Relaxed structures: Ga3Al2As4Sb

In Ga3Al2As4Sb, every Sb atom was replaced by P or Bi. Each began in the structure of Ga3Al2As4Sb, and the atoms and the lattice relaxed within its symmetry.

Ga3Al2As4Sb (R3m), relaxed in PBE:
{"group": "R3m", "cell": {"a": 4.125, "c": 50.603}, "sites": [["Al", "3a", 0, 0, 0.2016], ["Al", "3a", 0, 0, 0.8034], ["As", "3a", 0, 0, 0.1524], ["As", "3a", 0, 0, 0.3476], ["As", "3a", 0, 0, 0.5505], ["As", "3a", 0, 0, 0.9492], ["Ga", "3a", 0, 0, 0.3965], ["Ga", "3a", 0, 0, 0.5999], ["Ga", "3a", 0, 0, 0.9984], ["Sb", "3a", 0, 0, 0.7503]]}
